Relaxed structures: Ni2Sn

In Ni2Sn at 10 GPa, every Ni atom was replaced by Co, Pd, Ir or Pt. Each began in the structure of Ni2Sn, and the atoms and the lattice relaxed at 10 GPa within its symmetry.

Ni2Sn (P63/mmc), at 10 GPa, relaxed in PBEsol (VASP):
{"group": "P6_3/mmc", "cell": {"a": 4.165, "c": 5.1}, "sites": [["Ni", "2a", 0, 0, 0], ["Ni", "2d", "1/3", "2/3", 0.75], ["Sn", "2c", "1/3", "2/3", 0.25]]}

Ni2Sn (P63/mmc), at 10 GPa, relaxed in SCAN (VASP):
{"group": "P6_3/mmc", "cell": {"a": 4.157, "c": 5.106}, "sites": [["Ni", "2a", 0, 0, 0], ["Ni", "2d", "1/3", "2/3", 0.75], ["Sn", "2c", "1/3", "2/3", 0.25]]}

Co2Sn (P63/mmc), at 10 GPa, spin-polarized, relaxed in PBEsol (VASP):
{"group": "P6_3/mmc", "cell": {"a": 4.16, "c": 5.041}, "sites": [["Co", "2a", 0, 0, 0], ["Co", "2d", "1/3", "2/3", 0.75], ["Sn", "2c", "1/3", "2/3", 0.25]]}

Pd2Sn (P63/mmc), at 10 GPa, relaxed in PBEsol (VASP):
{"group": "P6_3/mmc", "cell": {"a": 4.431, "c": 5.497}, "sites": [["Pd", "2a", 0, 0, 0], ["Pd", "2d", "1/3", "2/3", 0.75], ["Sn", "2c", "1/3", "2/3", 0.25]]}

Ir2Sn (P63/mmc), at 10 GPa, relaxed in PBEsol (VASP):
{"group": "P6_3/mmc", "cell": {"a": 4.415, "c": 5.5}, "sites": [["Ir", "2a", 0, 0, 0], ["Ir", "2d", "1/3", "2/3", 0.75], ["Sn", "2c", "1/3", "2/3", 0.25]]}

Pt2Sn (P63/mmc), at 10 GPa, relaxed in PBEsol (VASP):
{"group": "P6_3/mmc", "cell": {"a": 4.479, "c": 5.559}, "sites": [["Pt", "2a", 0, 0, 0], ["Pt", "2d", "1/3", "2/3", 0.75], ["Sn", "2c", "1/3", "2/3", 0.25]]}

Pt2Sn (P63/mmc), at 10 GPa, relaxed in SCAN (VASP):
{"group": "P6_3/mmc", "cell": {"a": 4.458, "c": 5.544}, "sites": [["Pt", "2a", 0, 0, 0], ["Pt", "2d", "1/3", "2/3", 0.75], ["Sn", "2c", "1/3", "2/3", 0.25]]}
